Relaxed structures: K2TlInO4

In K2TlInO4, one Tl atom in 6 was replaced by Ga or Cd. All runs used one cell of 48 atoms, in which the atoms and the lattice relaxed.

K2TlInO4 (P2/m), relaxed in vdW-DF3-opt1 (Quantum ESPRESSO):
{"group": "P2/m", "cell": {"a": 5.866, "b": 3.379, "c": 6.351, "beta": 107.86}, "sites": [["In", "1g", 0.5, 0, 0.5], ["K", "1a", 0, 0, 0], ["K", "1e", 0.5, 0.5, 0], ["O", "2m", 0.2437, 0, 0.6958], ["O", "2n", 0.2798, 0.5, 0.3078], ["Tl", "1f", 0, 0.5, 0.5]]}

K2TlInO4 (P2/m), relaxed in HSE06 (our DFT code):
{"group": "P2/m", "cell": {"a": 5.845, "b": 3.368, "c": 6.417, "beta": 107.64}, "sites": [["In", "1g", 0.5, 0, 0.5], ["K", "1a", 0, 0, 0], ["K", "1e", 0.5, 0.5, 0], ["O", "2m", 0.2397, 0, 0.6894], ["O", "2n", 0.28, 0.5, 0.3129], ["Tl", "1f", 0, 0.5, 0.5]]}

Ga substituting for Tl in K2TlInO4 (P2/m), 1 in 6, relaxed in r2SCAN (our DFT code):
{"group": "P-1", "cell": {"a": 8.848, "b": 9.255, "c": 9.847, "alpha": 80.58, "beta": 75.17, "gamma": 65.9}, "sites": [["Ga", "1c", 0, 0.5, 0], ["In", "2i", 0.0827, 0.0845, 0.5839], ["In", "2i", 0.2442, 0.2542, 0.7558], ["In", "2i", 0.4092, 0.4176, 0.9194], ["K", "1d", 0.5, 0, 0], ["K", "1g", 0, 0.5, 0.5], ["K", "2i", 0.0841, 0.0856, 0.0833], ["K", "2i", 0.1637, 0.6663, 0.6683], ["K", "2i", 0.2502, 0.2506, 0.2488], ["K", "2i", 0.3275, 0.8314, 0.834], ["K", "2i", 0.4177, 0.4164, 0.4169], ["O", "2i", 0.0098, 0.4724, 0.7928], ["O", "2i", 0.0812, 0.1144, 0.8043], ["O", "2i", 0.0842, 0.0524, 0.3636], ["O", "2i", 0.1535, 0.6993, 0.3933], ["O", "2i", 0.1607, 0.6214, 0.9423], ["O", "2i", 0.2276, 0.296, 0.9767], ["O", "2i", 0.2475, 0.2229, 0.5328], ["O", "2i", 0.3198, 0.8688, 0.5611], ["O", "2i", 0.3501, 0.7961, 0.102], ["O", "2i", 0.4146, 0.3869, 0.6988], ["O", "2i", 0.4209, 0.4459, 0.1361], ["O", "2i", 0.4824, 0.0368, 0.7314], ["Tl", "1f", 0.5, 0, 0.5], ["Tl", "2i", 0.1668, 0.6629, 0.1633], ["Tl", "2i", 0.3346, 0.8323, 0.3313]]}

Ga substituting for Tl in K2TlInO4 (P2/m), 1 in 6, relaxed in PBEsol (our DFT code):
{"group": "P-1", "cell": {"a": 8.85, "b": 9.228, "c": 9.822, "alpha": 80.17, "beta": 75.12, "gamma": 65.81}, "sites": [["Ga", "1c", 0, 0.5, 0], ["In", "2i", 0.0827, 0.0845, 0.5839], ["In", "2i", 0.2444, 0.2541, 0.7556], ["In", "2i", 0.4094, 0.4176, 0.9193], ["K", "1d", 0.5, 0, 0], ["K", "1g", 0, 0.5, 0.5], ["K", "2i", 0.084, 0.0855, 0.0833], ["K", "2i", 0.1639, 0.6663, 0.6682], ["K", "2i", 0.2502, 0.2506, 0.2488], ["K", "2i", 0.328, 0.8314, 0.834], ["K", "2i", 0.4176, 0.4164, 0.4169], ["O", "2i", 0.0096, 0.4733, 0.7917], ["O", "2i", 0.0814, 0.1133, 0.8052], ["O", "2i", 0.0841, 0.0533, 0.3627], ["O", "2i", 0.1538, 0.6983, 0.394], ["O", "2i", 0.1607, 0.6226, 0.9414], ["O", "2i", 0.2279, 0.2949, 0.9775], ["O", "2i", 0.2476, 0.2237, 0.5318], ["O", "2i", 0.3202, 0.8676, 0.5619], ["O", "2i", 0.3495, 0.7972, 0.1014], ["O", "2i", 0.4147, 0.3879, 0.6977], ["O", "2i", 0.4208, 0.445, 0.137], ["O", "2i", 0.483, 0.0357, 0.7319], ["Tl", "1f", 0.5, 0, 0.5], ["Tl", "2i", 0.1668, 0.6631, 0.1634], ["Tl", "2i", 0.3345, 0.8323, 0.3314]]}

Ga substituting for Tl in K2TlInO4 (P2/m), 1 in 6, relaxed in vdW-DF3-opt1 (Quantum ESPRESSO):
{"group": "P-1", "cell": {"a": 8.859, "b": 9.223, "c": 9.818, "alpha": 79.97, "beta": 75.1, "gamma": 65.77}, "sites": [["Ga", "1c", 0, 0.5, 0], ["In", "2i", 0.0827, 0.0844, 0.5839], ["In", "2i", 0.2443, 0.254, 0.7556], ["In", "2i", 0.4093, 0.4175, 0.9194], ["K", "1d", 0.5, 0, 0], ["K", "1g", 0, 0.5, 0.5], ["K", "2i", 0.0843, 0.0852, 0.0834], ["K", "2i", 0.1638, 0.6664, 0.668], ["K", "2i", 0.2506, 0.2504, 0.249], ["K", "2i", 0.3272, 0.831, 0.8342], ["K", "2i", 0.4177, 0.4164, 0.4169], ["O", "2i", 0.0098, 0.4738, 0.7906], ["O", "2i", 0.0818, 0.1124, 0.8055], ["O", "2i", 0.0837, 0.0542, 0.3624], ["O", "2i", 0.1535, 0.6977, 0.3951], ["O", "2i", 0.1608, 0.6232, 0.9406], ["O", "2i", 0.2286, 0.294, 0.9777], ["O", "2i", 0.2471, 0.2245, 0.5315], ["O", "2i", 0.3197, 0.8669, 0.5629], ["O", "2i", 0.3499, 0.7979, 0.1004], ["O", "2i", 0.4141, 0.3887, 0.6974], ["O", "2i", 0.4216, 0.4441, 0.1373], ["O", "2i", 0.4824, 0.0348, 0.733], ["Tl", "1f", 0.5, 0, 0.5], ["Tl", "2i", 0.1669, 0.663, 0.1636], ["Tl", "2i", 0.3346, 0.8324, 0.3314]]}

Ga substituting for Tl in K2TlInO4 (P2/m), 1 in 6, relaxed in r2SCAN+D3(BJ)-ATM (our DFT code):
{"group": "P-1", "cell": {"a": 8.824, "b": 9.227, "c": 9.817, "alpha": 80.51, "beta": 75.16, "gamma": 65.89}, "sites": [["Ga", "1c", 0, 0.5, 0], ["In", "2i", 0.0827, 0.0845, 0.5839], ["In", "2i", 0.2442, 0.2542, 0.7558], ["In", "2i", 0.4092, 0.4176, 0.9194], ["K", "1d", 0.5, 0, 0], ["K", "1g", 0, 0.5, 0.5], ["K", "2i", 0.0842, 0.0854, 0.0833], ["K", "2i", 0.1637, 0.6663, 0.6682], ["K", "2i", 0.2504, 0.2506, 0.2489], ["K", "2i", 0.3272, 0.8312, 0.8341], ["K", "2i", 0.4177, 0.4164, 0.4169], ["O", "2i", 0.0097, 0.4728, 0.7924], ["O", "2i", 0.0812, 0.114, 0.8046], ["O", "2i", 0.0842, 0.0527, 0.3633], ["O", "2i", 0.1536, 0.6989, 0.3936], ["O", "2i", 0.1606, 0.6217, 0.942], ["O", "2i", 0.2276, 0.2957, 0.977], ["O", "2i", 0.2475, 0.2232, 0.5326], ["O", "2i", 0.3199, 0.8684, 0.5614], ["O", "2i", 0.35, 0.7965, 0.1017], ["O", "2i", 0.4146, 0.3872, 0.6984], ["O", "2i", 0.4211, 0.4456, 0.1364], ["O", "2i", 0.4824, 0.0364, 0.7317], ["Tl", "1f", 0.5, 0, 0.5], ["Tl", "2i", 0.1669, 0.6629, 0.1634], ["Tl", "2i", 0.3346, 0.8323, 0.3313]]}

Ga substituting for Tl in K2TlInO4 (P2/m), 1 in 6, relaxed in HSE06 (our DFT code):
{"group": "P-1", "cell": {"a": 8.832, "b": 9.252, "c": 9.841, "alpha": 80.74, "beta": 75.18, "gamma": 65.93}, "sites": [["Ga", "1c", 0, 0.5, 0], ["In", "2i", 0.0828, 0.0846, 0.5839], ["In", "2i", 0.2446, 0.2542, 0.7555], ["In", "2i", 0.4096, 0.4175, 0.9193], ["K", "1d", 0.5, 0, 0], ["K", "1g", 0, 0.5, 0.5], ["K", "2i", 0.0836, 0.086, 0.0832], ["K", "2i", 0.164, 0.6662, 0.6686], ["K", "2i", 0.2496, 0.2509, 0.2485], ["K", "2i", 0.3288, 0.832, 0.8338], ["K", "2i", 0.4175, 0.4164, 0.4168], ["O", "2i", 0.0097, 0.4711, 0.7931], ["O", "2i", 0.0804, 0.116, 0.8038], ["O", "2i", 0.085, 0.0508, 0.3641], ["O", "2i", 0.154, 0.7004, 0.3915], ["O", "2i", 0.1616, 0.621, 0.9435], ["O", "2i", 0.2279, 0.2965, 0.9759], ["O", "2i", 0.2485, 0.2214, 0.5332], ["O", "2i", 0.3206, 0.87, 0.5595], ["O", "2i", 0.3492, 0.7952, 0.1036], ["O", "2i", 0.4158, 0.3854, 0.6993], ["O", "2i", 0.4194, 0.4475, 0.1355], ["O", "2i", 0.4835, 0.038, 0.7296], ["Tl", "1f", 0.5, 0, 0.5], ["Tl", "2i", 0.1666, 0.6631, 0.1632], ["Tl", "2i", 0.3343, 0.8324, 0.3313]]}

Cd substituting for Tl in K2TlInO4 (P2/m), 1 in 6, spin-polarized, relaxed in r2SCAN (our DFT code):
{"group": "P-1", "cell": {"a": 8.919, "b": 9.297, "c": 9.91, "alpha": 80.05, "beta": 75.2, "gamma": 65.74}, "sites": [["Cd", "1c", 0, 0.5, 0], ["In", "2i", 0.0833, 0.0831, 0.5834], ["In", "2i", 0.2489, 0.2512, 0.7498], ["In", "2i", 0.4163, 0.4173, 0.9166], ["K", "1d", 0.5, 0, 0], ["K", "1g", 0, 0.5, 0.5], ["K", "2i", 0.0823, 0.0854, 0.0829], ["K", "2i", 0.1658, 0.6659, 0.6681], ["K", "2i", 0.2482, 0.2518, 0.249], ["K", "2i", 0.3332, 0.8336, 0.833], ["K", "2i", 0.4166, 0.4168, 0.4167], ["O", "2i", 0.0142, 0.4634, 0.7709], ["O", "2i", 0.0834, 0.053, 0.3637], ["O", "2i", 0.0835, 0.1131, 0.8028], ["O", "2i", 0.1529, 0.7024, 0.3947], ["O", "2i", 0.1801, 0.6294, 0.939], ["O", "2i", 0.2491, 0.2815, 0.9694], ["O", "2i", 0.2504, 0.2192, 0.53], ["O", "2i", 0.3197, 0.8689, 0.5614], ["O", "2i", 0.3471, 0.797, 0.1048], ["O", "2i", 0.4168, 0.3862, 0.6971], ["O", "2i", 0.4174, 0.4465, 0.1363], ["O", "2i", 0.4857, 0.0364, 0.7288], ["Tl", "1f", 0.5, 0, 0.5], ["Tl", "2i", 0.1657, 0.6658, 0.1664], ["Tl", "2i", 0.3332, 0.8332, 0.3332]]}

Cd substituting for Tl in K2TlInO4 (P2/m), 1 in 6, spin-polarized, relaxed in PBEsol (our DFT code):
{"group": "P-1", "cell": {"a": 8.918, "b": 9.267, "c": 9.874, "alpha": 79.68, "beta": 75.16, "gamma": 65.67}, "sites": [["Cd", "1c", 0, 0.5, 0], ["In", "2i", 0.0833, 0.0832, 0.5834], ["In", "2i", 0.249, 0.251, 0.7503], ["In", "2i", 0.4159, 0.4171, 0.9167], ["K", "1d", 0.5, 0, 0], ["K", "1g", 0, 0.5, 0.5], ["K", "2i", 0.0824, 0.0858, 0.0827], ["K", "2i", 0.1659, 0.6657, 0.6682], ["K", "2i", 0.2483, 0.2519, 0.2486], ["K", "2i", 0.3331, 0.8335, 0.8332], ["K", "2i", 0.4166, 0.4167, 0.4167], ["O", "2i", 0.0137, 0.4649, 0.771], ["O", "2i", 0.0834, 0.1122, 0.8038], ["O", "2i", 0.0834, 0.0539, 0.3628], ["O", "2i", 0.1532, 0.7012, 0.3953], ["O", "2i", 0.1793, 0.6303, 0.9385], ["O", "2i", 0.2492, 0.2805, 0.9702], ["O", "2i", 0.2503, 0.2202, 0.5293], ["O", "2i", 0.32, 0.8677, 0.5621], ["O", "2i", 0.3466, 0.7983, 0.1042], ["O", "2i", 0.417, 0.3871, 0.6959], ["O", "2i", 0.4175, 0.4457, 0.1373], ["O", "2i", 0.4863, 0.0349, 0.7293], ["Tl", "1f", 0.5, 0, 0.5], ["Tl", "2i", 0.1659, 0.6659, 0.1662], ["Tl", "2i", 0.3332, 0.8332, 0.3332]]}

Cd substituting for Tl in K2TlInO4 (P2/m), 1 in 6, spin-polarized, relaxed in r2SCAN+D3(BJ)-ATM (our DFT code):
{"group": "P-1", "cell": {"a": 8.895, "b": 9.266, "c": 9.877, "alpha": 79.99, "beta": 75.21, "gamma": 65.74}, "sites": [["Cd", "1c", 0, 0.5, 0], ["In", "2i", 0.0833, 0.0832, 0.5834], ["In", "2i", 0.2489, 0.2511, 0.7499], ["In", "2i", 0.4162, 0.4172, 0.9166], ["K", "1d", 0.5, 0, 0], ["K", "1g", 0, 0.5, 0.5], ["K", "2i", 0.0824, 0.0854, 0.0829], ["K", "2i", 0.1657, 0.6659, 0.6681], ["K", "2i", 0.2482, 0.2517, 0.249], ["K", "2i", 0.3331, 0.8335, 0.8331], ["K", "2i", 0.4166, 0.4168, 0.4167], ["O", "2i", 0.014, 0.4639, 0.7707], ["O", "2i", 0.0834, 0.0533, 0.3635], ["O", "2i", 0.0835, 0.1128, 0.8031], ["O", "2i", 0.153, 0.702, 0.395], ["O", "2i", 0.1798, 0.6298, 0.9388], ["O", "2i", 0.2493, 0.281, 0.9697], ["O", "2i", 0.2503, 0.2195, 0.5297], ["O", "2i", 0.3198, 0.8684, 0.5617], ["O", "2i", 0.3469, 0.7975, 0.1045], ["O", "2i", 0.4168, 0.3866, 0.6968], ["O", "2i", 0.4175, 0.4462, 0.1366], ["O", "2i", 0.4858, 0.0359, 0.729], ["Tl", "1f", 0.5, 0, 0.5], ["Tl", "2i", 0.1657, 0.6657, 0.1665], ["Tl", "2i", 0.3332, 0.8332, 0.3332]]}

Cd substituting for Tl in K2TlInO4 (P2/m), 1 in 6, spin-polarized, relaxed in HSE06 (our DFT code):
{"group": "P-1", "cell": {"a": 8.869, "b": 9.292, "c": 9.963, "alpha": 79.96, "beta": 75.01, "gamma": 65.8}, "sites": [["Cd", "1c", 0, 0.5, 0], ["In", "2i", 0.0833, 0.0826, 0.5831], ["In", "2i", 0.2473, 0.2523, 0.7477], ["In", "2i", 0.4177, 0.4173, 0.9162], ["K", "1d", 0.5, 0, 0], ["K", "1g", 0, 0.5, 0.5], ["K", "2i", 0.0824, 0.0847, 0.0828], ["K", "2i", 0.1647, 0.6654, 0.668], ["K", "2i", 0.2476, 0.2523, 0.25], ["K", "2i", 0.3326, 0.8338, 0.8326], ["K", "2i", 0.4166, 0.4169, 0.4171], ["O", "2i", 0.0133, 0.4604, 0.7669], ["O", "2i", 0.0826, 0.1137, 0.8019], ["O", "2i", 0.0848, 0.0517, 0.3641], ["O", "2i", 0.1544, 0.7048, 0.3946], ["O", "2i", 0.1772, 0.6265, 0.9409], ["O", "2i", 0.2444, 0.2856, 0.97], ["O", "2i", 0.2525, 0.2166, 0.5291], ["O", "2i", 0.3209, 0.8698, 0.5601], ["O", "2i", 0.3461, 0.7946, 0.1057], ["O", "2i", 0.417, 0.4472, 0.1352], ["O", "2i", 0.4172, 0.3851, 0.6989], ["O", "2i", 0.4851, 0.0393, 0.7287], ["Tl", "1f", 0.5, 0, 0.5], ["Tl", "2i", 0.1646, 0.6647, 0.169], ["Tl", "2i", 0.3336, 0.8334, 0.333]]}
